Relaxed structures: Au2PdSn

Films of Au2PdSn with (100) faces were cut to different thicknesses. Each has the bulk's composition, and bare surfaces. The in-plane lattice was held at the bulk's, and all atoms relaxed.

Au2PdSn (I-4m2), relaxed in r2SCAN+SOC:
{"group": "I-4m2", "cell": {"a": 4.135, "c": 8.292}, "sites": [["Au", "2a", 0, 0, 0], ["Au", "2c", 0, 0.5, 0.25], ["Pd", "2b", 0, 0, 0.5], ["Sn", "2d", 0, 0.5, 0.75]]}

The (100) surface of Au2PdSn (I-4m2), 4.1 Å film, relaxed in r2SCAN:
8
Lattice="4.1454 0 0 0 8.3067 0 0 0 15.0457" pbc="T T F"
Sn 0 2.059 6.471
Au 2.073 4.322 6.514
Au 0 6.244 6.556
Pd 2.073 8.141 6.657
Pd 0 3.988 8.389
Au 0 0.169 8.532
Au 2.073 2.091 8.49
Sn 2.073 6.212 8.575

The (100) surface of Au2PdSn (I-4m2), 4.1 Å film, relaxed in PBEsol:
8
Lattice="4.1097 0 0 0 8.2485 0 0 0 15.0457" pbc="T T F"
Sn 0 2.019 6.452
Au 2.055 4.281 6.508
Au 0 6.212 6.565
Pd 2.055 8.109 6.678
Pd 0 3.985 8.368
Au 0 0.157 8.538
Au 2.055 2.088 8.481
Sn 2.055 6.144 8.594

The (100) surface of Au2PdSn (I-4m2), 4.1 Å film, relaxed in r2SCAN+SOC:
8
Lattice="4.1351 0 0 0 8.2918 0 0 0 15.0457" pbc="T T F"
Sn 0 2.108 6.449
Au 2.068 4.313 6.565
Au 0 6.205 6.587
Pd 2.068 8.103 6.614
Pd 0 3.958 8.431
Au 0 0.167 8.481
Au 2.068 2.059 8.458
Sn 2.068 6.254 8.597

The (100) surface of Au2PdSn (I-4m2), 6.1 Å film, relaxed in r2SCAN:
12
Lattice="4.1454 0 0 0 8.3067 0 0 0 17.0914" pbc="T T F"
Sn 0 2.072 6.366
Au 2.073 4.206 6.567
Au 0 6.204 6.557
Pd 2.073 8.272 6.606
Au 0 0.151 8.546
Au 2.073 2.073 8.546
Pd 0 3.929 8.546
Sn 2.073 6.335 8.546
Au 2.073 4.206 10.524
Au 0 6.204 10.535
Pd 2.073 8.272 10.486
Sn 0 2.072 10.725

The (100) surface of Au2PdSn (I-4m2), 6.1 Å film, relaxed in PBEsol:
12
Lattice="4.1097 0 0 0 8.2485 0 0 0 17.0914" pbc="T T F"
Sn 0 2.043 6.371
Au 2.055 4.165 6.577
Au 0 6.168 6.561
Pd 2.055 8.221 6.635
Au 0 0.137 8.546
Au 2.055 2.075 8.546
Pd 0 3.957 8.546
Sn 2.055 6.252 8.546
Au 2.055 4.165 10.515
Au 0 6.168 10.531
Pd 2.055 8.221 10.456
Sn 0 2.043 10.721

The (100) surface of Au2PdSn (I-4m2), 6.1 Å film, relaxed in r2SCAN+SOC:
12
Lattice="4.1351 0 0 0 8.2918 0 0 0 17.0914" pbc="T T F"
Sn 0 2.074 6.361
Au 2.068 4.204 6.583
Au 0 6.182 6.58
Pd 2.068 8.252 6.602
Au 0 0.158 8.546
Au 2.068 2.064 8.546
Pd 0 3.917 8.546
Sn 2.068 6.333 8.546
Au 2.068 4.204 10.508
Au 0 6.182 10.511
Pd 2.068 8.252 10.489
Sn 0 2.074 10.73

The (100) surface of Au2PdSn (I-4m2), 8.2 Å film, relaxed in r2SCAN:
16
Lattice="4.1454 0 0 0 8.3067 0 0 0 19.1371" pbc="T T F"
Sn 0 2.081 6.359
Au 2.073 4.086 6.517
Au 0 6.172 6.511
Pd 2.073 0.05 6.637
Sn 2.073 6.278 8.422
Au 0 0.144 8.551
Au 2.073 2.094 8.643
Pd 0 4.016 8.567
Au 0 6.247 10.494
Au 2.073 4.297 10.586
Pd 2.073 8.17 10.57
Sn 0 2.125 10.715
Pd 0 4.203 12.5
Au 2.073 2.018 12.626
Au 0 8.239 12.62
Sn 2.073 6.234 12.778

The (100) surface of Au2PdSn (I-4m2), 8.2 Å film, relaxed in PBEsol:
16
Lattice="4.1097 0 0 0 8.2485 0 0 0 19.1371" pbc="T T F"
Sn 0 2.047 6.386
Au 2.055 4.082 6.548
Au 0 6.153 6.52
Pd 2.055 0.028 6.665
Sn 2.055 6.213 8.457
Au 0 0.11 8.567
Au 2.055 2.084 8.612
Pd 0 4.028 8.577
Au 0 6.208 10.525
Au 2.055 4.234 10.57
Pd 2.055 8.152 10.56
Sn 0 2.089 10.68
Pd 0 4.153 12.472
Au 2.055 2.029 12.617
Au 0 8.206 12.589
Sn 2.055 6.172 12.751
